Relaxed structures: InGaAlN3

In InGaAlN3, every N atom was replaced by P, As or Sb. Each began in the structure of InGaAlN3, and the atoms and the lattice relaxed within its symmetry.

InGaAlN3 (Imm2), relaxed in PBE (VASP):
{"group": "Imm2", "cell": {"a": 3.288, "b": 3.29, "c": 14.055}, "sites": [["Al", "2a", 0, 0, 0.3272], ["Ga", "2a", 0, 0, 0.675], ["In", "2a", 0, 0, 0.9979], ["N", "2b", 0, 0.5, 0.0966], ["N", "2b", 0, 0.5, 0.3984], ["N", "2b", 0, 0.5, 0.7549]]}

InGaAlP3 (Imm2), relaxed in PBE (CP2K):
{"group": "Imm2", "cell": {"a": 3.997, "b": 4.003, "c": 17.035}, "sites": [["Al", "2a", 0, 0, 0.3293], ["Ga", "2a", 0, 0, 0.6712], ["In", "2a", 0, 0, 0.9998], ["P", "2b", 0, 0.5, 0.0925], ["P", "2b", 0, 0.5, 0.4064], ["P", "2b", 0, 0.5, 0.7508]]}
